Relaxed structures: CaWO4

The amount of Y in CaWO4 was varied, by putting it in place of one Ca atom in cells of 48 and 24 atoms. In each cell the atoms and the lattice relaxed.

CaWO4 (I41/a), relaxed in PBEsol (Quantum ESPRESSO):
{"group": "I4_1/a", "origin": 2, "cell": {"a": 5.215, "c": 11.225}, "sites": [["Ca", "4a", 0, 0.25, 0.125], ["O", "16f", 0.1562, 0.4915, 0.7121], ["W", "4b", 0, 0.25, 0.625]]}

Y substituting for Ca in CaWO4 (I41/a), 12.5% Y, spin-polarized, relaxed in r2SCAN (VASP):
{"group": "I-4", "cell": {"a": 7.421, "c": 22.618}, "sites": [["Ca", "2a", 0, 0, 0], ["Ca", "2c", 0, 0.5, 0.25], ["Ca", "2d", 0, 0.5, 0.75], ["Ca", "8g", 0.2484, 0.249, 0.1239], ["O", "8g", 0.0382, 0.2982, 0.0431], ["O", "8g", 0.0433, 0.2874, 0.5399], ["O", "8g", 0.0438, 0.801, 0.2934], ["O", "8g", 0.0439, 0.802, 0.7932], ["O", "8g", 0.0472, 0.2006, 0.4186], ["O", "8g", 0.0506, 0.216, 0.9192], ["O", "8g", 0.0511, 0.7075, 0.6677], ["O", "8g", 0.0537, 0.7071, 0.1673], ["W", "4e", 0, 0, 0.2503], ["W", "4f", 0, 0.5, 0.5005], ["W", "8g", 0.2479, 0.7514, 0.6239], ["Y", "2b", 0, 0, 0.5]]}

Y substituting for Ca in CaWO4 (I41/a), 12.5% Y, spin-polarized, relaxed in PBEsol (Quantum ESPRESSO):
{"group": "I-4", "cell": {"a": 7.36, "c": 22.357}, "sites": [["Ca", "2a", 0, 0, 0], ["Ca", "2c", 0, 0.5, 0.25], ["Ca", "2d", 0, 0.5, 0.75], ["Ca", "8g", 0.2486, 0.2493, 0.1242], ["O", "8g", 0.0376, 0.2987, 0.0434], ["O", "8g", 0.0423, 0.8012, 0.7937], ["O", "8g", 0.0423, 0.8, 0.2936], ["O", "8g", 0.0432, 0.2874, 0.5405], ["O", "8g", 0.0467, 0.2014, 0.4189], ["O", "8g", 0.0494, 0.7083, 0.6681], ["O", "8g", 0.0498, 0.2175, 0.9197], ["O", "8g", 0.0521, 0.708, 0.1675], ["W", "4e", 0, 0, 0.2502], ["W", "4f", 0, 0.5, 0.5008], ["W", "8g", 0.2479, 0.7512, 0.6242], ["Y", "2b", 0, 0, 0.5]]}

Y substituting for Ca in CaWO4 (I41/a), 25% Y, spin-polarized, relaxed in r2SCAN (VASP):
24
Lattice="-2.6304 -2.6202 5.628 2.6304 2.6202 5.628 -5.2336 5.2134 0" pbc="T T T"
W -2.629 2.627 0.016
O -1.354 0.86 1.838
O -3.956 4.327 1.906
Y -5.24 2.6 2.815
Ca 0.007 2.613 2.817
O -1.744 -1.351 3.708
O -3.503 1.338 3.708
O -1.765 3.972 3.787
O -3.455 6.468 3.787
O -0.856 1.204 4.656
O -4.43 3.899 4.662
Ca -2.605 2.594 5.624
W -5.221 5.193 5.644
O -1.224 -0.888 6.624
O -4.023 0.875 6.624
O -1.301 4.419 6.592
O -3.92 6.021 6.592
O -1.263 1.747 7.466
O -3.895 3.493 7.534
W -5.24 2.6 8.413
W 0.007 2.613 8.436
O -1.761 1.403 10.284
O -3.42 3.921 10.29
Ca -0.012 0.013 11.252
